Orthorhombic LaY3C8 from first principles

This crystal was derived from YC2 (I4/mmm) by replacing 25% of the Y by La in an ordered pattern.

Our DFT code relaxed the cell in r2SCAN, with our DFT code's soft PAW datasets, plane waves to 500 eV, Gaussian smearing of 0.1 eV. A copy was also relaxed with the hybrid HSE06 (our DFT code), PBEsol (our DFT code) and the machine-learned potential MACE-MPA-0.

Computing times, on virtual CPUs of a shared AMD EPYC server
Method | k-points | One run
r2SCAN (our DFT code) | 7×7×7 | 65 s on 1 CPU
PBEsol (our DFT code) | 7×7×7 | 45 s on 1 CPU
TPSS (VASP) | 7×7×7 | not given
HSE06 (our DFT code) | 7×7×7 | 63 s on 8 CPUs
MACE-MPA-0 | n/a | under 1 s on 1 CPU
One run is the wall time to compute the 12-atom cell from scratch, at fixed geometry with those k-points, plus any analysis of its bands, orbitals and charges, which differs between methods.

The formation energy's elemental references include diamond-cubic C. HSE06 tends to make a metal's bands too wide and its moments too large, so a GGA is often nearer to measurement. The density of states is a broadened average over interpolated bands, and can be 20% or more from the value at the Fermi level itself.

data_LaY3C8
_symmetry_space_group_name_H-M 'Immm'
_symmetry_Int_Tables_number 71
_cell_length_a 5.318
_cell_length_b 6.288
_cell_length_c 10.6
_cell_angle_alpha 90
_cell_angle_beta 90
_cell_angle_gamma 90
loop_
_atom_site_label
_atom_site_fract_x
_atom_site_fract_y
_atom_site_fract_z
C1 0 0.3979 0
C2 0 0.103 0.2583
C3 0.5 0.1027 0
La1 0 0 0
Y1 0 0.5 0.2476
Y2 0 0 0.5

Property | r2SCAN | HSE06 | PBEsol | MACE-MPA-0
Formation energy (eV/atom) | −0.406 | −0.262 | −0.182 | −0.249
Volume per atom (Å³) | 14.77 | 14.64 | 14.25 | 14.86
Bulk modulus (GPa) | n/a | 113 | 117 | 103
Density of states within 0.4 eV of E_F (states/eV per atom) | 0.28 | 0.24 | 0.28 | n/a
Shear modulus (GPa) | n/a | 46 | 38 | 32
Debye temperature from elasticity (K) | n/a | 423 | 385 | 356

It has no band gap in r2SCAN, and the states at the Fermi level are mainly Y d and C p. It has none in HSE06 either.

At 0 K, r2SCAN finds no imaginary vibration at the zone centre. Its r2SCAN energy of mixing from YC2 and LaC2 in the I4/mmm structure is +30 meV/atom.